Relaxed structures: In

Films of In with (001) faces were cut to different thicknesses. Each has the bulk's composition, and bare surfaces. The in-plane lattice was held at the bulk's, and all atoms relaxed.

In (Im-3m), relaxed in r2SCAN+rVV10 (VASP):
{"group": "Im-3m", "cell": {"a": 3.735}, "sites": [["In", "2a", 0, 0, 0]]}

The (001) surface of In (Im-3m), 5.6 Å film, relaxed in r2SCAN (VASP):
3
Lattice="3.7622 0 0 0 3.7622 0 0 0 16.7176" pbc="T T F"
In 1.881 1.881 6.518
In 0 0 8.359
In 1.881 1.881 10.199

The (001) surface of In (Im-3m), 7.4 Å film, relaxed in r2SCAN (VASP):
4
Lattice="3.7622 0 0 0 3.7622 0 0 0 18.5763" pbc="T T F"
In 1.881 1.881 6.566
In 0 0 8.384
In 1.881 1.881 10.192
In 0 0 12.01

The (001) surface of In (Im-3m), 9.3 Å film, relaxed in r2SCAN (VASP):
5
Lattice="3.7622 0 0 0 3.7622 0 0 0 20.4351" pbc="T T F"
In 1.881 1.881 6.643
In 0 0 8.487
In 1.881 1.881 10.218
In 0 0 11.948
In 1.881 1.881 13.793

The (001) surface of In (Im-3m), 11.2 Å film, relaxed in r2SCAN (VASP):
6
Lattice="3.7622 0 0 0 3.7622 0 0 0 22.2939" pbc="T T F"
In 1.881 1.881 6.632
In 0 0 8.408
In 1.881 1.881 10.254
In 0 0 12.039
In 1.881 1.881 13.886
In 0 0 15.662

The (001) surface of In (Im-3m), 11.2 Å film, relaxed in r2SCAN+rVV10 (VASP):
6
Lattice="3.7348 0 0 0 3.7348 0 0 0 22.2939" pbc="T T F"
In 1.867 1.867 6.622
In 0 0 8.41
In 1.867 1.867 10.252
In 0 0 12.042
In 1.867 1.867 13.884
In 0 0 15.672
